Relaxed structures: Ba3Zr2S7

In Ba3Zr2S7, every S atom was replaced by O or Te. Each began in the structure of Ba3Zr2S7, and the atoms and the lattice relaxed within its symmetry.

Ba3Zr2Te7 (I4/mmm), unstable to distortion according to a learned potential, relaxed in r2SCAN:
{"group": "I4/mmm", "cell": {"a": 5.635, "c": 28.621}, "sites": [["Ba", "2a", 0, 0, 0], ["Ba", "4e", 0, 0, 0.1771], ["Te", "2b", 0, 0, 0.5], ["Te", "4e", 0, 0, 0.2974], ["Te", "8g", 0, 0.5, 0.0958], ["Zr", "4e", 0, 0, 0.396]]}

Ba3Zr2Te7 (I4/mmm), unstable to distortion according to a learned potential, relaxed in PBE:
{"group": "I4/mmm", "cell": {"a": 5.645, "c": 28.535}, "sites": [["Ba", "2a", 0, 0, 0], ["Ba", "4e", 0, 0, 0.176], ["Te", "2b", 0, 0, 0.5], ["Te", "4e", 0, 0, 0.2967], ["Te", "8g", 0, 0.5, 0.0954], ["Zr", "4e", 0, 0, 0.3953]]}
